In4AlGa3S4Se4 (Pm)

This crystal was built from InGaSSe (Pm; itself made from InSe by substitution) by replacing 25% of the Ga by Al in an ordered pattern.

Method
Structure relaxed by PBE+D3(BJ) in the program GPAW. Also run on that structure: the hybrid HSE06+D3(BJ) (VASP). Relaxed separately: the machine-learned potential MACE-MPA-0+D3(BJ).

Computing times, on virtual CPUs of a shared server
Method | k-points | One run
PBE+D3(BJ) (GPAW) | 4×7×2 | 3.5 min on 6 CPUs
r2SCAN+D4 (VASP) | 4×7×2 | not given
HSE06+D3(BJ) (VASP) | 2×4×1 | not given
MACE-MPA-0+D3(BJ) | n/a | under 1 s on 1 CPU
One run is the wall time to compute the 16-atom cell from scratch, at fixed geometry with those k-points, plus any analysis of its bands, orbitals and charges, which differs between methods.

The formation energy's elemental references include the S8 molecule.

Structure
The crystal is monoclinic (Pm). Its primitive cell in POSCAR format:
In4AlGa3S4Se4
1.0
6.6021 0 -0.0017
0 -3.817 0
0.0138 0 -16.0494
S Al Ga Se In
4 1 3 4 4
Direct
0.8335 0 0.3341
0.1671 0 0.1427
0.3326 0.5 0.333
0.3325 0.5 0.659
0.8433 0 0.0865
0.8341 0 0.931
0.3267 0.5 0.0764
0.3336 0.5 0.9231
0.6661 0.5 0.151
0.6698 0.5 0.8553
0.8322 0 0.6699
0.1652 0 0.8528
0.0002 0.5 0.4098
0.001 0.5 0.5829
0.4985 0 0.4095
0.4971 0 0.583

Properties
Property | Method and value
Band gap (eV) | PBE+D3(BJ) gives 0.78, HSE06+D3(BJ) gives 1.62
Formation energy (eV/atom) | PBE+D3(BJ) gives −0.598, MACE-MPA-0+D3(BJ) gives −0.612
Volume per atom (Å³) | PBE+D3(BJ) gives 25.28, MACE-MPA-0+D3(BJ) gives 25.90
Bulk modulus (GPa) | MACE-MPA-0+D3(BJ) gives 28

In PBE+D3(BJ) the gap is direct; the valence edge is mainly Se p and S p.

Stability
At 0 K, MACE-MPA-0+D3(BJ) finds no imaginary vibration in a supercell of 64 atoms. Its PBE+D3(BJ) energy of mixing from InGaSSe and InAlSSe in the Pm structure is −4 meV/atom.